TaNbTeSe7 (P1)

TaNbTeSe7 was derived from TaNbTe8 (P4; itself made from NbTe4 by substitution) by replacing 87.5% of the Te by Se in an ordered pattern.

PBEsol: plane-wave DFT (Quantum ESPRESSO), gave the structure
SevenNet-0: machine-learned potential, relaxed for itself
r2SCAN: meta-GGA DFT (our DFT code), relaxed for itself

Computing times, on virtual CPUs of a shared Intel Xeon (Granite Rapids) server
Method | k-points | One run
PBEsol (Quantum ESPRESSO) | 5×5×5 | 3.4 min on 8 CPUs
r2SCAN (our DFT code) | 5×5×5 | not given
SevenNet-0 | n/a | under 1 s on 1 CPU
One run is the wall time to compute the 10-atom cell from scratch, at fixed geometry with those k-points, plus any analysis of its bands, orbitals and charges, which differs between methods.

The density of states is a broadened average over interpolated bands, and can be 20% or more from the value at the Fermi level itself.

data_TaNbTeSe7
_symmetry_space_group_name_H-M 'P1'
_symmetry_Int_Tables_number 1
_cell_length_a 5.896
_cell_length_b 6.046
_cell_length_c 6.408
_cell_angle_alpha 89.96
_cell_angle_beta 89.96
_cell_angle_gamma 88.8
loop_
_atom_site_label
_atom_site_fract_x
_atom_site_fract_y
_atom_site_fract_z
Nb1 0.0028 0.9953 0.2564
Se1 0.3225 0.1395 0.0018
Se2 0.1492 0.6721 0.0025
Se3 0.671 0.8728 0.0027
Te1 0.8398 0.354 0.0032
Se4 0.3389 0.8567 0.5034
Se5 0.1381 0.3222 0.5033
Se6 0.6649 0.1271 0.5036
Se7 0.87 0.6654 0.5037
Ta1 0.0027 0.9949 0.7493

At 0 K, SevenNet-0 finds almost no stiffness against one strain.

Method | Formation energy (eV/atom) | Volume per atom (Å³) | Density of states within 0.4 eV of E_F (states/eV per atom)
PBEsol | −0.530 | 22.84 | 0.28
SevenNet-0 | −0.527 | 25.35 | n/a
r2SCAN | −0.543 | 23.81 | 0.26

It has no band gap in PBEsol, and the states at the Fermi level are mainly Se p and Nb d.